Crystal record: MgPd6Al (P4/mmm)

This crystal was built from MgPt6Ga (P4/mmm) by replacing Pt by Pd, then replacing Ga by Al.

How was it computed?
r2SCAN: meta-GGA DFT (our DFT code), gave the structure
HSE06: hybrid DFT (our DFT code), relaxed for itself
PBEsol: plane-wave DFT (our DFT code), relaxed for itself
PET-OMAD-S: machine-learned potential, relaxed for itself

Computing times, on virtual CPUs of a shared AMD EPYC server
Method | k-points | One run
r2SCAN (our DFT code) | 10×10×5 | 56 s on 1 CPU
PBEsol (our DFT code) | 10×10×5 | 34 s on 1 CPU
HSE06 (our DFT code) | 8×8×4 | 42 s on 6 CPUs
PET-OMAD-S | n/a | under 1 s on 1 CPU
One run is the wall time to compute the 8-atom cell from scratch, at fixed geometry with those k-points, plus any analysis of its bands, orbitals and charges, which differs between methods.

HSE06 tends to make a metal's bands too wide and its moments too large, so a GGA is often nearer to measurement. The density of states is a broadened average over interpolated bands, and can be 20% or more from the value at the Fermi level itself. The k-mesh alone can make changes of about 3% in the density of states, so its trend here is hardly resolved.

Where are the atoms?
The crystal is tetragonal (P4/mmm). Its primitive cell in POSCAR format:
MgPd6Al
1.0
3.9287 0 0
0 3.9287 0
0 0 7.6972
Mg Al Pd
1 1 6
Direct
0 0 0
0 0 0.5
0.5 0.5 0
0.5 0.5 0.5
0 0.5 0.2582
0 0.5 0.7418
0.5 0 0.2582
0.5 0 0.7418

What does the calculation predict?
Property | r2SCAN | HSE06 | PBEsol | PET-OMAD-S
Formation energy (eV/atom) | −0.537 | −0.664 | −0.540 | −0.550
Volume per atom (Å³) | 14.85 | 14.91 | 14.58 | 14.57
Bulk modulus (GPa) | 159 | 148 | 168 | 154
Density of states at E_F (states/eV per atom) | 0.88 | 0.66 | 0.95 | n/a
Shear modulus (GPa) | 40 | n/a | 50 | 41
Debye temperature from elasticity (K) | 280 | n/a | 310 | 281
Highest phonon at Γ (cm⁻¹) | n/a | 246 | 267 | 255

It has no band gap in r2SCAN, and the states at the Fermi level are mainly Pd d. It has none in HSE06 either. VdW-DF2 in the program VASP disagrees on the volume per atom, giving 16.60 Å³.

What is known of its stability?
At 0 K, PBEsol finds no imaginary vibration at the zone centre.